Relaxed structures: AuAg4In7

One point defect at a time was put into AuAg4In7: Au interstitial; B interstitial. The perfect cell has 24 atoms. Its lattice was held, and the atoms relaxed.

A neutral Au interstitial in AuAg4In7 (Amm2), 24-atom cell, relaxed in r2SCAN:
{"group": "Imm2", "cell": {"a": 9.971, "b": 11.424, "c": 9.306}, "sites": [["Ag", "8e", 0.2406, 0.3747, 0.7721], ["Ag", "8e", 0.2464, 0.1279, 0.7587], ["Au", "2a", 0, 0, 0.2279], ["Au", "2a", 0, 0, 0.8079], ["Au", "2b", 0, 0.5, 0.2977], ["In", "2a", 0, 0, 0.5185], ["In", "2b", 0, 0.5, 0.6205], ["In", "4c", 0.1505, 0.5, 0.0173], ["In", "4c", 0.1957, 0, 0.0159], ["In", "4d", 0, 0.2508, 0.8683], ["In", "4d", 0, 0.2519, 0.1931], ["In", "8e", 0.1492, 0.255, 0.513]]}

A neutral Au interstitial in AuAg4In7 (Amm2), 24-atom cell, relaxed in PBEsol:
25
Lattice="5.6373 -4.9221 -4.6088 -5.6373 4.9221 -4.6088 5.6373 4.9221 4.6088" pbc="T T T"
Au 0.023 0 -7.421
In 0.022 3.457 -4.769
In 2.912 -1.466 -4.728
In 0.022 0 -4.748
In 2.912 1.466 -4.728
In -2.78 4.922 -3.339
In 2.826 4.922 -3.34
Au 5.66 0 -2.966
Ag -1.391 2.504 -2.509
Ag 1.436 2.505 -2.509
Ag 4.225 -2.48 -2.369
Ag 7.094 -2.48 -2.369
Ag 4.225 2.48 -2.369
Ag 7.094 2.48 -2.369
Au 0.023 0 -2.07
In 2.892 0 -1.715
In 8.428 0 -1.715
In 0.022 4.922 -1.324
In 5.659 1.465 -0.16
In 0.023 1.95 -0.124
In 2.77 3.456 -0.119
In 2.77 6.388 -0.119
In 0.023 7.894 -0.124
Ag 4.246 2.418 2.1
Ag 7.074 2.417 2.099

A neutral B interstitial in AuAg4In7 (Amm2), 24-atom cell, relaxed in r2SCAN:
25
Lattice="5.7118 -4.9855 -4.6529 -5.7118 4.9855 -4.6529 5.7118 4.9855 4.6529" pbc="T T T"
Ag 1.455 2.248 -7.084
In 0.016 0 -5.792
In 2.859 -1.526 -4.753
In 2.859 1.526 -4.753
In 0.068 3.441 -4.819
In -2.764 4.985 -3.608
In 3.046 4.985 -3.566
Au 5.791 0 -2.634
Ag 4.349 -2.609 -2.493
Au 0.139 0 -2.526
Ag 4.349 2.609 -2.493
Ag 1.493 2.773 -2.482
Ag 1.493 7.198 -2.482
Ag -1.339 2.743 -2.415
Ag 7.167 2.737 -2.431
Ag -1.339 7.228 -2.415
In 2.939 0 -2.001
In 8.55 0 -1.869
In 0.082 4.985 -0.829
In 5.78 1.544 -0.166
In 0.08 1.601 -0.175
In 0.08 8.37 -0.175
In 2.867 3.262 -0.091
In 2.867 6.709 -0.091
B 4.232 4.985 0.74

A neutral B interstitial in AuAg4In7 (Amm2), 24-atom cell, relaxed in PBEsol:
25
Lattice="5.6373 -4.9221 -4.6088 -5.6373 4.9221 -4.6088 5.6373 4.9221 4.6088" pbc="T T T"
Ag 1.436 2.275 -7.005
In 0.019 0 -5.768
In 0.051 3.418 -4.768
In 2.874 -1.5 -4.711
In 2.874 1.5 -4.711
In -2.708 4.922 -3.403
In 2.957 4.922 -3.446
Au 5.713 0 -2.778
Au 0.269 0 -2.599
Ag 1.466 2.659 -2.468
Ag 1.465 7.186 -2.468
Ag 4.292 -2.561 -2.447
Ag -1.337 2.521 -2.432
Ag 4.292 2.561 -2.447
Ag 7.073 2.647 -2.396
In 2.971 0 -1.84
In 8.406 0 -1.776
In 0.046 4.922 -1.033
In 5.688 1.504 -0.16
In 0.069 1.536 -0.147
In 2.768 3.273 -0.106
In 2.768 6.571 -0.106
In 0.069 8.308 -0.147
B 4.188 4.922 0.776
Ag 4.301 2.401 2.176
